Relaxed structures from a DFT study of Si on Ti's site in TiO2 (I41/amd)

They can include metastable forms and reference structures, such as a clean host or a free molecule. Learned potentials proposed many of the starting structures, and made any amorphous part.

A periodic cell (O48SiTi23), relaxed in r2SCAN:
72
Lattice="0 0 9.58 -7.5551 7.5551 0 -9.4438 -1.8888 4.79" pbc="T T T"
Ti -3.671 2.82 1.163
Ti -7.562 6.719 1.231
O -5.648 2.84 1.593
O -9.447 6.622 1.62
O -3.709 2.827 3.125
O -7.537 2.8 3.192
O -11.325 6.571 3.191
O -7.561 6.571 3.21
Ti -5.65 2.835 3.55
Ti -5.661 -0.946 3.588
Ti -9.442 2.805 3.615
Ti -9.444 6.595 3.636
O -5.622 0.95 3.977
O -1.868 0.926 3.993
O -13.216 4.72 3.993
O -5.633 4.714 3.994
O -9.44 4.652 4.058
O -9.443 0.948 4.21
O -5.682 -0.946 5.569
O -13.213 2.831 5.57
O -5.679 2.836 5.565
O -9.444 6.592 5.593
O -9.451 -0.849 5.698
O -9.442 2.733 5.698
Si -9.444 0.942 5.987
Ti -1.922 0.91 5.99
Ti -5.775 0.951 5.954
Ti -9.432 4.612 6.021
Ti -13.219 4.719 5.987
Ti -5.672 4.715 5.988
O -11.235 0.945 6.277
O -7.654 0.947 6.278
O -3.797 0.947 6.385
O -15.109 4.736 6.407
O -11.33 4.715 6.405
O -7.55 4.727 6.411
O -9.446 0.942 7.765
O -5.738 0.943 7.916
O -1.91 0.967 7.987
O -13.22 4.713 7.982
O -5.671 4.748 7.981
O -9.436 4.752 8
Ti -3.797 0.939 8.343
Ti -11.303 0.942 8.357
Ti -7.586 0.948 8.358
Ti -15.107 4.718 8.388
Ti -11.334 4.723 8.389
Ti -7.552 4.741 8.422
O -7.588 -0.938 8.781
O -11.288 2.825 8.782
O -3.811 2.825 8.766
O -7.568 2.854 8.778
O -11.358 6.616 8.783
O -7.55 6.683 8.848
O -11.308 0.934 10.327
O -7.594 0.955 10.325
O -3.781 0.939 10.355
O -15.124 4.729 10.373
O -11.327 4.715 10.371
O -7.563 4.742 10.381
Ti -7.566 -0.932 10.778
Ti -11.317 2.816 10.777
Ti -7.521 2.867 10.775
Ti -11.324 6.614 10.778
O -9.454 -0.91 11.231
O -5.673 -0.93 11.184
O -13.214 2.828 11.182
O -9.434 2.814 11.227
O -7.562 -0.908 12.775
O -11.326 2.787 12.772
Ti -9.446 -0.911 13.198
Ti -13.224 2.833 13.167

A periodic cell (O48SiTi23, charge +2), relaxed in r2SCAN:
72
Lattice="0 0 9.58 -7.5551 7.5551 0 -9.4438 -1.8888 4.79" pbc="T T T"
Ti -3.689 2.84 1.198
Ti -7.551 6.342 1.27
O -5.634 2.783 1.603
O -9.391 6.731 1.613
O -7.537 2.81 3.205
O -3.747 2.788 3.176
O -7.551 6.528 3.234
O -11.311 6.581 3.18
Ti -5.641 -0.955 3.59
Ti -5.659 2.814 3.582
Ti -9.451 2.905 3.584
Ti -9.438 6.647 3.609
O -9.46 0.836 3.744
O -5.689 0.926 4
O -1.877 0.942 4.001
O -13.192 4.722 4.013
O -9.425 4.698 4.026
O -5.625 4.693 3.996
O -9.469 0.074 5.021
O -5.71 -0.941 5.585
O -9.433 2.733 5.582
O -13.271 2.831 5.596
O -5.695 2.819 5.581
O -9.496 6.584 5.59
Ti -5.774 0.937 5.978
Ti -1.998 0.947 5.975
Ti -13.227 4.724 5.989
Ti -5.647 4.676 5.993
Ti -9.465 4.75 6.017
Si -9.459 1.252 6.301
O -7.677 1.036 6.437
O -3.836 0.961 6.367
O -11.228 1.087 6.444
O -11.333 4.692 6.401
O -7.557 4.718 6.424
O -15.146 4.796 6.392
O -1.918 0.861 7.924
O -9.452 0.993 7.95
O -5.698 0.919 7.963
O -13.223 4.704 7.968
O -9.445 4.712 7.988
O -5.678 4.741 7.996
Ti -7.519 0.903 8.418
Ti -3.782 0.948 8.373
Ti -11.38 0.969 8.446
Ti -15.098 4.688 8.386
Ti -11.347 4.726 8.404
Ti -7.547 4.651 8.368
O -7.552 -0.969 8.778
O -11.353 2.841 8.836
O -7.531 2.821 8.823
O -3.742 2.828 8.788
O -11.357 6.608 8.794
O -7.565 6.643 8.956
O -11.325 0.934 10.406
O -7.589 0.887 10.386
O -3.716 0.959 10.358
O -7.579 4.623 10.441
O -15.068 4.681 10.364
O -11.269 4.732 10.398
Ti -7.478 -1.028 10.755
Ti -7.507 2.7 10.831
Ti -11.327 2.853 10.811
Ti -11.288 6.631 10.769
O -9.447 -1.06 11.095
O -5.629 -0.918 11.166
O -13.216 2.81 11.206
O -9.436 2.772 11.235
O -7.54 -1.048 12.723
O -11.333 2.859 12.799
Ti -9.432 -1.099 12.933
Ti -13.222 2.836 13.191

A periodic cell (O48SiTi23, charge +4), relaxed in r2SCAN:
72
Lattice="0 0 9.58 -7.5551 7.5551 0 -9.4438 -1.8888 4.79" pbc="T T T"
Ti -3.739 2.83 1.199
Ti -7.546 6.322 1.283
O -5.642 2.789 1.607
O -9.385 6.755 1.605
O -7.544 2.73 3.231
O -3.737 2.79 3.169
O -7.549 6.512 3.235
O -11.306 6.593 3.184
Ti -5.629 -0.95 3.583
Ti -5.648 2.806 3.598
Ti -9.441 2.987 3.572
Ti -9.43 6.684 3.597
O -9.471 0.809 3.763
O -5.653 0.921 3.998
O -1.86 0.962 3.997
O -13.166 4.714 3.993
O -9.423 4.736 3.997
O -5.649 4.677 3.993
O -9.463 0.165 4.994
O -5.74 -0.946 5.582
O -13.26 2.83 5.605
O -9.432 2.785 5.577
O -5.692 2.807 5.592
O -9.515 6.596 5.586
Ti -5.757 0.914 5.98
Ti -2.003 0.951 5.972
Ti -13.226 4.716 5.994
Ti -5.645 4.669 6.005
Ti -9.464 4.783 6.046
Si -9.459 1.34 6.345
O -3.836 0.944 6.365
O -7.717 1.016 6.4
O -11.195 1.075 6.412
O -11.337 4.707 6.399
O -7.55 4.719 6.427
O -15.146 4.783 6.383
O -5.716 0.912 7.95
O -1.902 0.933 7.938
O -9.45 1.08 7.987
O -13.228 4.705 7.965
O -9.448 4.705 7.988
O -5.674 4.739 8.003
Ti -7.534 0.884 8.436
Ti -3.8 0.958 8.374
Ti -7.544 4.626 8.368
Ti -15.095 4.675 8.386
Ti -11.357 4.741 8.406
Ti -11.375 0.981 8.459
O -7.568 -0.98 8.775
O -11.376 2.849 8.838
O -7.51 2.803 8.828
O -3.779 2.823 8.785
O -11.343 6.618 8.788
O -7.569 6.603 8.94
O -11.299 0.934 10.407
O -7.615 0.869 10.389
O -3.724 0.964 10.361
O -15.032 4.663 10.363
O -11.273 4.738 10.405
O -7.578 4.607 10.453
Ti -7.454 -1.05 10.742
Ti -7.53 2.684 10.824
Ti -11.331 2.854 10.795
Ti -11.275 6.626 10.767
O -9.447 -1.159 11.075
O -5.628 -0.922 11.168
O -13.201 2.797 11.217
O -9.434 2.812 11.232
O -7.555 -1 12.738
O -11.314 2.791 12.832
Ti -9.436 -1.197 12.878
Ti -13.23 2.828 13.192

A periodic cell (O48SiTi23, charge +1, atomic moments summing to 0.9 μB), relaxed in r2SCAN:
72
Lattice="0 0 9.58 -7.5551 7.5551 0 -9.4438 -1.8888 4.79" pbc="T T T"
Ti -3.702 2.822 1.156
Ti -7.56 6.681 1.238
O -5.646 2.841 1.589
O -9.442 6.643 1.615
O -3.695 2.827 3.117
O -7.53 2.797 3.191
O -7.559 6.546 3.213
O -11.32 6.56 3.189
Ti -5.643 2.833 3.55
Ti -5.657 -0.946 3.581
Ti -9.44 2.8 3.593
Ti -9.442 6.589 3.637
O -5.599 0.948 3.972
O -1.862 0.92 3.994
O -13.213 4.721 3.996
O -5.62 4.709 3.997
O -9.442 4.639 4.067
O -9.443 0.946 4.204
O -5.696 -0.944 5.576
O -13.204 2.83 5.577
O -5.694 2.829 5.571
O -9.442 6.589 5.597
O -9.45 -0.831 5.741
O -9.436 2.72 5.739
Ti -5.74 0.947 5.948
Si -9.445 0.945 5.986
Ti -1.919 0.909 5.991
Ti -9.435 4.642 6.029
Ti -13.22 4.718 5.986
Ti -5.673 4.709 5.989
O -11.22 0.944 6.236
O -7.668 0.939 6.234
O -3.799 0.942 6.381
O -11.329 4.702 6.398
O -7.555 4.704 6.405
O -15.113 4.751 6.399
O -9.444 0.943 7.771
O -5.752 0.949 7.906
O -1.917 0.974 7.985
O -13.221 4.713 7.978
O -9.438 4.775 8.003
O -5.676 4.768 7.98
Ti -3.806 0.946 8.343
Ti -11.297 0.942 8.38
Ti -7.595 0.952 8.384
Ti -15.106 4.716 8.395
Ti -11.339 4.728 8.395
Ti -7.555 4.751 8.421
O -7.59 -0.939 8.781
O -11.284 2.825 8.782
O -3.833 2.828 8.762
O -7.573 2.861 8.78
O -11.372 6.62 8.784
O -7.554 6.696 8.858
O -11.307 0.932 10.328
O -7.595 0.955 10.328
O -3.767 0.945 10.361
O -15.128 4.726 10.374
O -11.325 4.717 10.374
O -7.565 4.744 10.384
Ti -7.558 -0.942 10.777
Ti -11.324 2.822 10.777
Ti -7.522 2.863 10.775
Ti -11.322 6.615 10.776
O -9.454 -0.912 11.228
O -5.672 -0.924 11.181
O -13.215 2.82 11.181
O -9.433 2.813 11.227
O -7.56 -0.905 12.776
O -11.327 2.785 12.774
Ti -9.447 -0.905 13.172
Ti -13.226 2.839 13.16

A periodic cell (O48SiTi23, charge +3, atomic moments summing to 0.9 μB), relaxed in r2SCAN:
72
Lattice="0 0 9.58 -7.5551 7.5551 0 -9.4438 -1.8888 4.79" pbc="T T T"
Ti -3.709 2.842 1.204
Ti -7.542 6.319 1.294
O -5.64 2.78 1.618
O -9.381 6.76 1.607
O -7.552 2.733 3.229
O -3.738 2.796 3.173
O -7.549 6.518 3.238
O -11.306 6.607 3.178
Ti -5.629 -0.955 3.593
Ti -5.654 2.807 3.592
Ti -9.446 3.01 3.571
Ti -9.434 6.691 3.597
O -9.457 0.8 3.768
O -5.672 0.923 4.011
O -1.851 0.966 4.007
O -13.177 4.721 4.009
O -9.423 4.749 4.014
O -5.643 4.679 3.999
O -9.47 0.167 4.965
O -5.718 -0.94 5.585
O -13.261 2.831 5.606
O -9.433 2.773 5.57
O -5.709 2.813 5.593
O -9.528 6.607 5.589
Ti -5.776 0.931 5.98
Ti -2.014 0.965 5.979
Ti -13.226 4.727 5.99
Ti -5.644 4.674 6.003
Ti -9.468 4.79 6.043
O -7.736 0.994 6.426
O -3.843 0.964 6.372
O -11.185 1.052 6.432
Si -9.464 1.345 6.358
O -11.337 4.703 6.41
O -7.557 4.734 6.434
O -15.149 4.798 6.389
O -1.898 0.924 7.935
O -5.714 0.919 7.955
O -9.45 1.108 7.996
O -13.227 4.711 7.969
O -9.443 4.701 7.993
O -5.669 4.732 8.001
Ti -7.531 0.89 8.435
Ti -3.8 0.958 8.376
Ti -7.538 4.621 8.375
Ti -15.093 4.672 8.388
Ti -11.355 4.739 8.409
Ti -11.377 0.991 8.464
O -7.57 -0.978 8.78
O -7.504 2.807 8.837
O -3.763 2.828 8.796
O -11.38 2.856 8.847
O -11.341 6.622 8.792
O -7.564 6.598 8.946
O -11.301 0.946 10.413
O -7.626 0.876 10.394
O -3.727 0.967 10.358
O -15.034 4.674 10.363
O -11.275 4.746 10.407
O -7.571 4.606 10.457
Ti -7.458 -1.034 10.745
Ti -7.518 2.687 10.844
Ti -11.329 2.867 10.815
Ti -11.279 6.642 10.773
O -9.449 -1.162 11.059
O -5.631 -0.916 11.174
O -13.209 2.811 11.222
O -9.436 2.832 11.23
O -7.56 -1.004 12.733
O -11.308 2.795 12.821
Ti -9.433 -1.225 12.86
Ti -13.221 2.832 13.199

A periodic cell (O48SiTi23, charge +2), relaxed in r2SCAN:
72
Lattice="0 0 9.58 -7.5551 7.5551 0 -9.4438 -1.8888 4.79" pbc="T T T"
Ti -3.765 2.838 1.176
Ti -7.497 6.496 1.267
O -5.679 2.855 1.601
O -9.386 6.8 1.601
O -3.738 2.822 3.142
O -7.566 2.736 3.191
O -7.539 6.513 3.229
O -11.295 6.561 3.16
Ti -5.639 -0.975 3.565
Ti -9.471 2.839 3.603
Ti -5.686 2.809 3.571
Ti -9.42 6.633 3.613
O -5.568 0.927 3.954
O -1.805 0.956 3.993
O -13.236 4.715 3.986
O -9.435 4.68 4.041
O -5.627 4.685 4.022
O -9.637 0.949 4.209
O -5.629 -0.976 5.553
O -13.196 2.821 5.566
O -5.847 2.774 5.582
O -9.458 6.621 5.583
O -9.403 2.776 5.67
O -8.982 -0.596 5.9
Ti -5.556 0.883 5.915
Ti -1.856 0.947 5.98
Si -9.618 1.118 5.988
Ti -13.197 4.695 5.987
Ti -9.45 4.708 6.008
Ti -5.69 4.654 5.99
O -7.901 0.478 6.089
O -11.278 0.908 6.304
O -3.788 0.974 6.35
O -15.081 4.687 6.419
O -11.32 4.696 6.408
O -7.568 4.768 6.43
O -5.846 0.948 7.81
O -9.452 1.14 7.769
O -1.934 0.961 7.971
O -13.216 4.735 7.986
O -9.44 4.8 8.004
O -5.692 4.779 7.99
Ti -7.648 0.924 8.413
Ti -11.338 0.972 8.371
Ti -3.799 0.954 8.372
Ti -15.081 4.695 8.408
Ti -11.333 4.74 8.399
Ti -7.564 4.74 8.391
O -7.637 -0.955 8.791
O -3.859 2.828 8.76
O -11.352 2.851 8.796
O -7.568 2.877 8.792
O -11.389 6.636 8.775
O -7.56 6.788 8.952
O -11.298 0.947 10.337
O -7.595 0.939 10.313
O -3.827 0.958 10.334
O -15.108 4.707 10.391
O -11.272 4.743 10.385
O -7.591 4.73 10.416
Ti -7.498 -1.004 10.777
Ti -11.343 2.844 10.777
Ti -7.559 2.796 10.787
Ti -11.267 6.634 10.774
O -9.439 -0.909 11.243
O -5.653 -0.942 11.163
O -13.242 2.771 11.171
O -9.447 2.805 11.218
O -7.545 -0.867 12.765
O -11.351 2.846 12.759
Ti -9.423 -0.853 13.142
Ti -13.239 2.833 13.157

A periodic cell (O96SiTi47), relaxed in r2SCAN:
144
Lattice="0 -7.5551 9.58 0 7.5551 9.58 -11.3326 -7.5551 0" pbc="T T T"
O -3.781 -2.832 0.786
Ti -7.652 -4.722 1.168
Ti 0 -0.857 1.217
O -5.697 -4.722 1.592
O -1.891 -0.936 1.609
O -7.621 -4.722 3.135
O -3.8 -4.722 3.179
O -3.777 -0.953 3.184
O 0 -0.953 3.193
Ti -9.442 -8.504 3.593
Ti -9.477 -4.722 3.564
Ti -5.691 -4.723 3.554
Ti -1.89 -0.952 3.594
O -9.47 -6.61 3.991
O -5.693 -6.605 3.985
O -5.694 -2.839 3.985
O -1.89 -2.839 4.002
O -1.862 0.942 3.992
O -9.454 -8.502 5.582
O -9.506 -4.721 5.55
O -5.678 -4.722 5.564
O -1.902 -4.724 5.576
O -5.667 -0.945 5.572
O -1.881 -0.949 5.582
O -1.829 2.831 5.55
Ti -9.444 -10.393 5.991
Ti -9.462 -6.61 5.984
Ti -5.677 -6.605 5.978
Ti -9.461 -2.831 5.983
Ti -5.676 -2.839 5.978
Ti -1.889 -2.842 5.991
Ti -1.872 0.941 5.983
O -7.569 -6.597 6.388
O -3.781 -6.612 6.388
O -0.001 -2.875 6.424
O -7.569 -2.848 6.388
O -3.781 -2.832 6.389
O -0.001 0.92 6.413
O -3.764 0.959 6.388
O 0 4.744 6.413
O -9.443 -10.415 7.981
O -9.455 -6.625 7.982
O -5.675 -6.614 7.964
O -1.891 -6.585 7.981
O -1.889 -2.86 7.982
O -9.455 -2.823 7.982
O -5.674 -2.831 7.965
O -5.659 0.941 7.965
O -1.878 0.932 7.982
O -1.878 4.733 7.982
Ti -7.548 -10.387 8.375
Ti -7.563 -6.611 8.379
Ti -3.786 -6.613 8.374
Ti 0.001 -6.579 8.41
Ti -0.002 -2.866 8.41
Ti -7.563 -2.838 8.379
Ti -3.786 -2.829 8.377
Ti -7.547 0.939 8.377
Ti -3.77 0.948 8.379
Ti -0.001 0.929 8.431
Ti 0 4.736 8.43
O -7.557 -8.501 8.783
O -3.775 -8.499 8.783
O -7.558 -4.724 8.783
O -3.785 -4.722 8.773
O 0 -1.005 8.837
O -7.558 -0.947 8.782
O -3.775 -0.943 8.783
O -3.774 2.834 8.783
O 0 2.832 8.795
O 0 6.67 8.835
O 0 -4.723 8.996
O -7.564 -10.387 10.36
O -7.551 -6.613 10.366
O -3.769 -6.613 10.36
O -7.55 -2.835 10.366
O -3.77 -2.83 10.361
O -7.563 0.941 10.361
O -3.783 0.945 10.366
O 0 0.925 10.379
O -0.001 4.74 10.379
O 0 -6.517 10.471
O 0 -2.928 10.472
Ti -3.68 -4.723 10.748
Ti -7.555 -8.501 10.774
Ti -3.776 -8.499 10.773
Ti -7.524 -4.724 10.775
Si 0 -4.723 10.774
Ti 0.001 -1.034 10.799
Ti -7.556 -0.947 10.773
Ti -3.776 -0.944 10.773
Ti -3.808 2.833 10.775
Ti 0 2.832 10.783
O -9.541 -12.278 11.077
O -1.791 -4.723 11.077
O -9.442 -8.509 11.19
O -5.666 -8.5 11.18
O -9.434 -4.722 11.185
O -5.635 -4.724 11.172
O -1.891 -0.953 11.188
O -9.442 -0.937 11.188
O -5.666 -0.945 11.18
O -1.898 2.832 11.186
O 0 -4.722 12.554
O -3.711 -4.721 12.714
O -7.555 -8.491 12.765
O -7.532 -4.722 12.759
O -7.554 -0.952 12.764
O -3.777 -0.937 12.764
O 0.001 -0.935 12.774
O 0 2.833 12.769
Ti -5.641 -4.721 13.134
Ti -1.855 -4.721 13.144
Ti -9.442 -8.492 13.175
Ti -5.666 -8.5 13.167
Ti -9.438 -4.72 13.158
Ti -5.666 -0.944 13.166
Ti -1.889 -0.939 13.173
Ti -1.894 2.832 13.159
O -9.469 -10.386 13.572
O -9.441 -6.604 13.582
O -5.637 -6.605 13.565
O -9.441 -2.836 13.58
O -5.638 -2.839 13.565
O -1.86 -2.834 13.571
O -1.89 0.947 13.58
O -5.656 -4.723 15.144
O -9.453 -8.496 15.163
O -9.432 -4.721 15.156
O -5.667 -0.945 15.152
O -1.88 -0.943 15.162
Ti -9.445 -6.603 15.571
Ti -5.657 -6.605 15.559
Ti -5.657 -2.84 15.558
Ti -1.871 -2.835 15.564
Ti -1.889 0.948 15.572
O -7.553 -6.613 15.969
O -7.552 -2.832 15.968
O -3.764 -2.847 15.968
O -0.001 0.987 16.004
O -5.659 -2.832 17.544
O -9.444 -6.585 17.562
Ti -3.77 -2.834 17.958
O -7.548 -4.723 18.354

A periodic cell (O96SiTi47, charge +2), relaxed in r2SCAN:
144
Lattice="0 -7.5551 9.58 0 7.5551 9.58 -11.3326 -7.5551 0" pbc="T T T"
O -3.735 -2.813 0.809
Ti -7.644 -4.7 1.191
O -5.708 -4.703 1.588
O -1.844 -0.823 1.606
O -7.591 -4.735 3.171
O -3.802 -4.71 3.18
O -0.003 -0.996 3.23
O -3.762 -0.944 3.18
Ti -9.44 -8.487 3.618
Ti -5.675 -4.714 3.571
Ti -1.899 -0.93 3.619
Ti -9.402 -4.722 3.656
O -9.475 -6.601 4.024
O -5.687 -6.602 3.988
O -5.684 -2.829 3.991
O -1.902 -2.833 3.993
O -1.861 0.954 4.026
O -9.449 -8.501 5.591
O -9.478 -4.713 5.623
O -5.703 -4.712 5.564
O -1.891 -4.726 5.572
O -5.66 -0.939 5.575
O -1.894 -0.947 5.592
O -1.864 2.843 5.625
Ti -9.428 -10.396 5.984
Ti -9.444 -6.615 6.013
Ti -5.697 -6.596 5.971
Ti -9.432 -2.812 6.005
Ti -5.677 -2.83 5.981
Ti -1.913 -2.844 5.981
Ti -1.895 0.939 6.01
O -7.569 -6.602 6.402
O -3.809 -6.58 6.371
O -0.005 -2.865 6.403
O -7.564 -2.83 6.414
O -3.788 -2.847 6.39
O -0.004 0.926 6.419
O -3.77 0.954 6.403
O -0.003 4.773 6.436
O -1.902 -6.688 7.91
O -9.447 -10.364 7.968
O -9.45 -6.617 7.996
O -5.667 -6.583 7.974
O -9.456 -2.791 8.009
O -5.669 -2.839 7.979
O -1.894 -2.806 7.971
O -1.889 0.938 7.998
O -5.672 0.971 7.975
O -1.882 4.765 8.009
Ti -0.008 -2.757 8.34
Ti -7.556 -10.378 8.379
Ti -7.545 -6.602 8.396
Ti -3.785 -6.597 8.378
Ti -7.548 -2.822 8.401
Ti -3.788 -2.821 8.381
Ti -7.549 0.955 8.378
Ti -3.79 0.956 8.397
Ti -0.003 0.955 8.368
Ti -0.001 4.687 8.373
O -0.005 -4.823 8.538
O -7.544 -8.491 8.786
O -3.809 -8.482 8.797
O -7.559 -4.708 8.797
O -3.718 -4.713 8.789
O -0.003 -0.968 8.809
O -7.532 -0.929 8.799
O -3.795 -0.933 8.787
O -3.78 2.848 8.797
O -0.002 2.827 8.808
O -0.002 6.658 8.958
O -0.01 -5.585 9.805
O -7.559 -10.38 10.365
O -7.551 -6.605 10.376
O -3.725 -6.581 10.368
O -0.002 -2.938 10.355
O -7.601 -2.815 10.389
O -3.785 -2.824 10.367
O -0.004 0.894 10.384
O -7.611 0.972 10.369
O -3.786 0.952 10.377
O -0.003 4.636 10.434
Ti -7.54 -8.493 10.771
Ti -3.764 -8.472 10.775
Ti -7.524 -4.712 10.776
Ti -3.699 -4.699 10.774
Ti -0.007 -0.961 10.816
Ti -7.573 -0.919 10.777
Ti -3.8 -0.936 10.771
Ti -0.002 2.72 10.835
Ti -3.814 2.845 10.776
Ti -0.002 6.359 10.863
Si -0.007 -4.413 11.096
O -9.566 -12.164 11.239
O -9.447 -8.534 11.178
O -5.648 -8.478 11.175
O -9.441 -4.751 11.189
O -5.631 -4.704 11.17
O -1.776 -4.601 11.24
O -1.891 -0.982 11.176
O -5.689 -0.922 11.176
O -9.492 -0.826 11.186
O -1.896 2.806 11.189
O -0.004 -4.66 12.749
O -7.545 -8.502 12.755
O -7.537 -4.709 12.76
O -3.749 -4.737 12.753
O -0.003 -0.973 12.764
O -7.575 -0.945 12.762
O -3.793 -0.945 12.754
O -0.002 2.808 12.78
Ti -9.423 -8.512 13.162
Ti -5.659 -8.496 13.169
Ti -9.428 -4.712 13.161
Ti -5.664 -4.713 13.154
Ti -1.937 -4.714 13.239
Ti -1.915 -0.954 13.166
Ti -5.678 -0.94 13.171
Ti -1.91 2.841 13.159
O -9.415 -6.614 13.545
O -1.921 0.94 13.544
O -9.435 -10.384 13.608
O -5.652 -6.604 13.57
O -9.437 -2.83 13.571
O -5.652 -2.828 13.572
O -1.904 -2.829 13.61
O -9.41 -8.498 15.149
O -5.639 -4.713 15.146
O -1.93 -0.943 15.149
O -9.447 -4.724 15.151
O -5.678 -0.938 15.155
Ti -9.371 -6.61 15.508
Ti -1.969 0.946 15.514
Ti -5.642 -6.6 15.551
Ti -5.664 -2.83 15.562
Ti -1.908 -2.811 15.592
O -0.002 0.869 15.86
O -7.53 -6.584 15.952
O -7.552 -2.845 15.968
O -3.777 -2.827 15.995
O -9.436 -6.687 17.492
O -5.671 -2.84 17.559
Ti -11.329 -6.758 17.707
Ti -3.793 -2.819 17.981
O -7.621 -4.715 18.367

A periodic cell (O96SiTi47, charge +4), relaxed in r2SCAN:
144
Lattice="0 -7.5551 9.58 0 7.5551 9.58 -11.3326 -7.5551 0" pbc="T T T"
O -3.735 -2.819 0.811
Ti -7.612 -4.719 1.198
O -5.713 -4.706 1.588
O -1.843 -0.823 1.61
O -7.608 -4.742 3.168
O -3.812 -4.719 3.184
O -3.762 -0.952 3.183
O -0.006 -1.038 3.238
Ti -9.444 -8.495 3.626
Ti -5.681 -4.717 3.581
Ti -5.659 -0.949 3.591
Ti -1.903 -0.938 3.626
Ti -9.41 -4.733 3.682
O -9.504 -6.611 4.027
O -5.708 -6.607 3.993
O -5.691 -2.836 3.998
O -1.919 -2.845 4.006
O -1.842 0.944 4.026
O -9.437 -8.51 5.604
O -9.471 -4.721 5.624
O -5.687 -4.721 5.574
O -1.861 -4.739 5.583
O -1.898 -0.956 5.605
O -5.656 -0.948 5.579
O -1.878 2.835 5.623
Ti -9.428 -10.415 5.979
Ti -9.446 -6.633 6.016
Ti -5.709 -6.611 5.971
Ti -1.912 -2.856 5.976
Ti -9.426 -2.817 6.004
Ti -5.673 -2.837 5.986
Ti -5.63 0.942 5.971
Ti -1.895 0.927 6.01
O -7.571 -6.604 6.405
O -3.813 -6.594 6.382
O -3.779 -2.855 6.404
O -7.558 -2.845 6.416
O -0.005 -2.822 6.41
O -3.771 0.948 6.404
O -0.006 0.929 6.422
O -0.004 4.766 6.429
O -1.889 -6.625 7.932
O -9.462 -10.44 8.002
O -9.452 -6.617 8.004
O -5.675 -6.61 7.987
O -1.882 -2.884 8.004
O -9.457 -2.803 8.007
O -5.671 -2.831 7.993
O -5.668 0.946 7.986
O -1.893 0.945 8.004
O -1.886 4.75 8.006
Ti -0.007 -2.687 8.337
Ti -7.548 -10.391 8.393
Ti -7.555 -6.603 8.404
Ti -3.802 -6.598 8.387
Ti -7.554 -2.826 8.402
Ti -3.797 -2.831 8.391
Ti -7.538 0.952 8.384
Ti -3.788 0.954 8.404
Ti -0.007 0.979 8.366
Ti -0.003 4.669 8.362
O -0.002 -4.848 8.554
O -7.581 -8.506 8.783
O -3.786 -8.485 8.792
O -7.561 -4.715 8.797
O -3.76 -4.722 8.79
O -7.563 -0.931 8.794
O -3.77 -0.947 8.782
O -0.01 -0.938 8.798
O -3.789 2.843 8.797
O -0.005 2.827 8.807
O -0.008 6.632 8.944
O -11.328 -13.052 9.771
O -7.57 -10.389 10.382
O -7.544 -6.61 10.378
O -3.725 -6.587 10.375
O -0.005 -2.899 10.363
O -7.603 -2.821 10.391
O -3.769 -2.832 10.382
O -3.792 0.947 10.379
O -0.005 0.903 10.388
O -7.614 0.966 10.379
O -0.005 4.624 10.435
Ti -7.539 -8.498 10.781
Ti -3.76 -8.485 10.78
Ti -7.533 -4.719 10.779
Ti -3.736 -4.713 10.781
Ti -7.58 -0.934 10.782
Ti -3.803 -0.94 10.78
Ti -3.808 2.838 10.779
Ti -0.01 -0.935 10.851
Ti -0.002 2.72 10.855
Ti -0.004 6.339 10.877
Si -0.009 -4.341 11.146
O -9.606 -12.197 11.215
O -9.448 -8.525 11.187
O -5.648 -8.485 11.17
O -9.44 -4.754 11.194
O -5.632 -4.703 11.168
O -1.739 -4.639 11.214
O -1.896 -0.971 11.184
O -5.695 -0.931 11.171
O -9.501 -0.826 11.189
O -1.901 2.802 11.196
O -3.742 -4.748 12.746
O -7.541 -8.5 12.758
O -7.535 -4.72 12.764
O -0.006 -4.581 12.793
O -7.584 -0.954 12.763
O -0.007 -0.969 12.778
O -3.804 -0.943 12.756
O -0.005 2.798 12.787
Ti -9.416 -8.521 13.165
Ti -9.428 -4.722 13.164
Ti -5.669 -4.717 13.166
Ti -1.931 -0.962 13.173
Ti -5.69 -0.947 13.172
Ti -1.92 2.832 13.163
Ti -1.939 -4.724 13.26
O -9.423 -10.387 13.603
O -9.408 -6.621 13.553
O -5.647 -6.61 13.575
O -9.432 -2.843 13.584
O -5.658 -2.835 13.577
O -1.93 -2.833 13.603
O -1.944 0.935 13.551
O -9.378 -8.507 15.158
O -9.473 -4.737 15.162
O -5.646 -4.721 15.153
O -1.951 -0.952 15.156
O -5.683 -0.947 15.158
Ti -9.349 -6.623 15.501
Ti -1.993 0.941 15.507
Ti -5.667 -2.837 15.566
Ti -1.915 -2.815 15.591
O -0.004 0.778 15.832
O -7.529 -6.594 15.964
O -7.563 -2.852 15.984
O -3.785 -2.841 15.997
O -9.455 -6.631 17.517
O -5.674 -2.832 17.572
Ti -0.001 0.713 17.647
Ti -3.793 -2.822 17.981
O -7.594 -4.725 18.372
